Relaxed structures: Hf6O

The amount of C in Hf6O was varied, by putting it in place of one O atom in cells of 56 and 28 atoms. In each cell the atoms and the lattice relaxed.

C substituting for O in Hf6O (P-31c), 12.5% C, relaxed in r2SCAN:
{"group": "P312", "cell": {"a": 11.108, "c": 10.217}, "sites": [["C", "1d", "1/3", "2/3", 0.5], ["Hf", "6l", 0.0007, 0.3327, 0.8701], ["Hf", "6l", 0.0011, 0.1672, 0.1295], ["Hf", "6l", 0.1661, 0.4985, 0.1282], ["Hf", "6l", 0.1673, 0.0011, 0.6294], ["Hf", "6l", 0.169, 0.5028, 0.6302], ["Hf", "6l", 0.3334, 0.002, 0.3689], ["Hf", "6l", 0.4989, 0.1665, 0.6296], ["Hf", "6l", 0.5015, 0.1675, 0.1294], ["O", "1e", "2/3", "1/3", 0], ["O", "3j", 0.1662, 0.3323, 0], ["O", "3k", 0.3334, 0.1667, 0.5]]}

C substituting for O in Hf6O (P-31c), 12.5% C, relaxed in PBEsol:
{"group": "P312", "cell": {"a": 11.002, "c": 10.129}, "sites": [["C", "1d", "1/3", "2/3", 0.5], ["Hf", "6l", 0.0002, 0.3327, 0.8705], ["Hf", "6l", 0.0006, 0.1669, 0.1292], ["Hf", "6l", 0.1662, 0.4991, 0.1279], ["Hf", "6l", 0.1669, 0.0008, 0.6291], ["Hf", "6l", 0.1686, 0.5021, 0.63], ["Hf", "6l", 0.3333, 0.0014, 0.3693], ["Hf", "6l", 0.4994, 0.1667, 0.6292], ["Hf", "6l", 0.501, 0.167, 0.1291], ["O", "1e", "2/3", "1/3", 0], ["O", "3j", 0.1662, 0.3325, 0], ["O", "3k", 0.3334, 0.1667, 0.5]]}

C substituting for O in Hf6O (P-31c), 25% C, relaxed in r2SCAN:
{"group": "P312", "cell": {"a": 5.559, "c": 20.486}, "sites": [["C", "1a", 0, 0, 0], ["Hf", "6l", 0.0002, 0.3273, 0.0657], ["Hf", "6l", 0.0006, 0.3314, 0.5645], ["Hf", "6l", 0.3353, 0.0015, 0.813], ["Hf", "6l", 0.336, 0.0022, 0.3158], ["O", "1b", 0, 0, 0.5], ["O", "2i", "2/3", "1/3", 0.2517]]}

C substituting for O in Hf6O (P-31c), 25% C, relaxed in PBEsol:
{"group": "P312", "cell": {"a": 5.505, "c": 20.304}, "sites": [["C", "1a", 0, 0, 0], ["Hf", "6l", 0.0001, 0.3284, 0.0654], ["Hf", "6l", 0.0004, 0.3322, 0.5644], ["Hf", "6l", 0.334, 0.0007, 0.813], ["Hf", "6l", 0.3351, 0.0014, 0.3155], ["O", "1b", 0, 0, 0.5], ["O", "2i", "2/3", "1/3", 0.2513]]}
